Relaxed structures: BaFe2ZrO6

In BaFe2ZrO6, every Zr atom was replaced by Ti, Sn or Hf. Each began in the structure of BaFe2ZrO6, and the atoms and the lattice relaxed within its symmetry.

BaFe2HfO6 (P4/mmm), spin-polarized, unstable to distortion according to a learned potential, relaxed in PBEsol (VASP) (doubtful):
{"group": "P4/mmm", "cell": {"a": 3.743, "c": 7.493}, "sites": [["Ba", "1c", 0.5, 0.5, 0], ["Fe", "2g", 0, 0, 0.2531], ["Hf", "1d", 0.5, 0.5, 0.5], ["O", "1a", 0, 0, 0], ["O", "1b", 0, 0, 0.5], ["O", "4i", 0, 0.5, 0.2984]]}
